Relaxed structures: SiC2N4

In SiC2N4, one C atom in 16 was replaced by Ga or Ge. All runs used one cell of 56 atoms, in which the atoms and the lattice relaxed.

SiC2N4 (Pn-3m), relaxed in r2SCAN (our DFT code):
{"group": "Pn-3m", "origin": 2, "cell": {"a": 6.641}, "sites": [["C", "4b", 0, 0, 0], ["N", "8e", 0.1043, 0.1043, 0.1043], ["Si", "2a", 0.25, 0.25, 0.25]]}

Ga substituting for C in SiC2N4 (Pn-3m), 1 in 16, spin-polarized, relaxed in r2SCAN (our DFT code):
{"group": "R-3m", "cell": {"a": 18.503, "c": 11.69}, "sites": [["C", "9d", 0, 0.5, 0.5], ["C", "18g", 0, 0.2419, 0.5], ["C", "18h", 0.0863, 0.1727, 0.1538], ["Ga", "3b", 0, 0, 0.5], ["N", "6c", 0, 0, 0.3561], ["N", "18h", 0.0146, 0.5073, 0.6009], ["N", "18h", 0.049, 0.0981, 0.1609], ["N", "18h", 0.0854, 0.5427, 0.8152], ["N", "36i", 0.0611, 0.4565, 0.2246], ["Si", "6c", 0, 0, 0.2148], ["Si", "18h", 0.0051, 0.5025, 0.2578]]}

Ga substituting for C in SiC2N4 (Pn-3m), 1 in 16, spin-polarized, relaxed in PBEsol (our DFT code):
{"group": "R-3m", "cell": {"a": 18.913, "c": 11.767}, "sites": [["C", "9d", 0, 0.5, 0.5], ["C", "18g", 0, 0.2464, 0.5], ["C", "18h", 0.0843, 0.1685, 0.1449], ["Ga", "3b", 0, 0, 0.5], ["N", "6c", 0, 0, 0.3569], ["N", "18h", 0.0049, 0.5025, 0.3977], ["N", "18h", 0.048, 0.096, 0.162], ["N", "18h", 0.092, 0.546, 0.7939], ["N", "36i", 0.0533, 0.4541, 0.2079], ["Si", "6c", 0, 0, 0.2167], ["Si", "18h", 0.0044, 0.5022, 0.2548]]}

Ga substituting for C in SiC2N4 (Pn-3m), 1 in 16, spin-polarized, relaxed in r2SCAN+rVV10 (our DFT code):
{"group": "R-3m", "cell": {"a": 18.236, "c": 11.616}, "sites": [["C", "9d", 0, 0.5, 0.5], ["C", "18g", 0, 0.2395, 0.5], ["C", "18h", 0.0877, 0.1753, 0.1564], ["Ga", "3b", 0, 0, 0.5], ["N", "6c", 0, 0, 0.3553], ["N", "18h", 0.0211, 0.5105, 0.5997], ["N", "18h", 0.0498, 0.0995, 0.159], ["N", "18h", 0.0814, 0.5407, 0.8223], ["N", "36i", 0.0589, 0.268, 0.566], ["Si", "6c", 0, 0, 0.213], ["Si", "18h", 0.0063, 0.5032, 0.2602]]}

Ga substituting for C in SiC2N4 (Pn-3m), 1 in 16, spin-polarized, relaxed in HSE06 (VASP):
{"group": "R-3m", "cell": {"a": 18.62, "c": 11.759}, "sites": [["C", "9d", 0, 0.5, 0.5], ["C", "18g", 0, 0.2435, 0.5], ["C", "18h", 0.0856, 0.1713, 0.1519], ["Ga", "3b", 0, 0, 0.5], ["N", "6c", 0, 0, 0.3572], ["N", "18h", 0.0078, 0.5039, 0.6015], ["N", "18h", 0.0488, 0.0975, 0.164], ["N", "18h", 0.0878, 0.5439, 0.8077], ["N", "36i", 0.0585, 0.4558, 0.2191], ["Si", "6c", 0, 0, 0.2155], ["Si", "18h", 0.0049, 0.5024, 0.257]]}

Ge substituting for C in SiC2N4 (Pn-3m), 1 in 16, relaxed in r2SCAN (our DFT code):
{"group": "R-3m", "cell": {"a": 18.232, "c": 11.851}, "sites": [["C", "9d", 0, 0.5, 0.5], ["C", "18g", 0, 0.2395, 0.5], ["C", "18h", 0.0874, 0.1748, 0.1583], ["Ge", "3b", 0, 0, 0.5], ["N", "6c", 0, 0, 0.3631], ["N", "18h", 0.0153, 0.5077, 0.5995], ["N", "18h", 0.0498, 0.0996, 0.1711], ["N", "18h", 0.0824, 0.5412, 0.8144], ["N", "36i", 0.0587, 0.268, 0.5649], ["Si", "6c", 0, 0, 0.2222], ["Si", "18h", 0.0073, 0.5037, 0.2619]]}

Ge substituting for C in SiC2N4 (Pn-3m), 1 in 16, relaxed in PBEsol (our DFT code):
{"group": "R-3m", "cell": {"a": 18.773, "c": 11.921}, "sites": [["C", "9d", 0, 0.5, 0.5], ["C", "18g", 0, 0.2465, 0.5], ["C", "18h", 0.0844, 0.1687, 0.147], ["Ge", "3b", 0, 0, 0.5], ["N", "6c", 0, 0, 0.3634], ["N", "18h", 0.0074, 0.5037, 0.3993], ["N", "18h", 0.0485, 0.097, 0.1725], ["N", "18h", 0.0927, 0.5464, 0.7877], ["N", "36i", 0.0538, 0.4538, 0.2114], ["Si", "6c", 0, 0, 0.2228], ["Si", "18h", 0.0048, 0.5024, 0.2583]]}

Ge substituting for C in SiC2N4 (Pn-3m), 1 in 16, relaxed in r2SCAN+rVV10 (our DFT code):
{"group": "R-3m", "cell": {"a": 18.051, "c": 11.743}, "sites": [["C", "9d", 0, 0.5, 0.5], ["C", "18g", 0, 0.2378, 0.5], ["C", "18h", 0.0884, 0.1769, 0.1602], ["Ge", "3b", 0, 0, 0.5], ["N", "6c", 0, 0, 0.3619], ["N", "18h", 0.0205, 0.5103, 0.5989], ["N", "18h", 0.0503, 0.1005, 0.1683], ["N", "18h", 0.0792, 0.5396, 0.8209], ["N", "36i", 0.0566, 0.2651, 0.5697], ["Si", "6c", 0, 0, 0.2199], ["Si", "18h", 0.0081, 0.5041, 0.2628]]}

Ge substituting for C in SiC2N4 (Pn-3m), 1 in 16, relaxed in HSE06 (our DFT code):
{"group": "R-3m", "cell": {"a": 18.429, "c": 11.918}, "sites": [["C", "9d", 0, 0.5, 0.5], ["C", "18g", 0, 0.2422, 0.5], ["C", "18h", 0.0861, 0.1722, 0.1556], ["Ge", "3b", 0, 0, 0.5], ["N", "6c", 0, 0, 0.3643], ["N", "18h", 0.0077, 0.5038, 0.6], ["N", "18h", 0.0493, 0.0986, 0.174], ["N", "18h", 0.0869, 0.5434, 0.8051], ["N", "36i", 0.0609, 0.456, 0.224], ["Si", "6c", 0, 0, 0.2244], ["Si", "18h", 0.006, 0.503, 0.2604]]}
